Computed properties of SrYO (C2/m)

The starting structure is a calculated one from the Alexandria database (agm001005874).

Method
Structure relaxed by r2SCAN in our DFT code. Also run on that structure: the hybrid HSE06 (our DFT code). Relaxed separately: PBEsol (our DFT code) and the machine-learned potential MACE-MPA-0.

Computing times, on virtual CPUs of a shared AMD EPYC server
Method | k-points | One run
r2SCAN (our DFT code) | 7×4×7 | 74 s on 2 CPUs
r2SCAN (VASP) | 7×4×7 | not given
PBEsol (our DFT code) | 7×4×7 | 98 s on 1 CPU
r2SCAN+D3(BJ)-ATM (our DFT code) | 7×4×7 | 71 s on 1 CPU
HSE06 (our DFT code) | 7×4×7 | 70 s on 12 CPUs
HISS (our DFT code) | 7×4×7 | 80 s on 12 CPUs
MACE-MPA-0 | n/a | under 1 s on 1 CPU
One run is the wall time to compute the 12-atom cell from scratch, at fixed geometry with those k-points, plus any analysis of its bands, orbitals and charges, which differs between methods.

HSE06 tends to make a metal's bands too wide and its moments too large, so a GGA is often nearer to measurement. The density of states is a broadened average over interpolated bands, and can be 20% or more from the value at the Fermi level itself.

Properties
Method | Formation energy (eV/atom) | Volume per atom (Å³) | Density of states within 0.4 eV of E_F (states/eV per atom) | Highest phonon at Γ (cm⁻¹)
r2SCAN | −2.085 | 33.02 | 0.67 | n/a
HSE06 | n/a | n/a | 0.55 | n/a
PBEsol | −1.946 | 31.73 | 0.77 | 515
MACE-MPA-0 | −1.966 | 32.66 | n/a | 462

It has no band gap in r2SCAN. It has none in HSE06 or HISS either.

Stability
At 0 K, PBEsol finds almost no stiffness against one strain.

Structure
The crystal is monoclinic (C2/m). Its primitive cell in extended XYZ format, in Å:
12
Lattice="0 3.9961 0 -0.2556 0 7.8391 12.6482 -1.9981 0.013" pbc="T T T"
O 6.226 0 2.937
O 6.167 1.998 4.915
O 6.12 0 6.874
O 6.272 1.998 0.978
Sr 1.636 0 2.794
Sr 10.756 1.998 5.058
Sr 10.699 0 1.12
Sr 1.693 1.998 6.732
Y 5.246 0 0.944
Y 7.147 1.998 6.908
Y 5.143 0 4.882
Y 7.25 1.998 2.97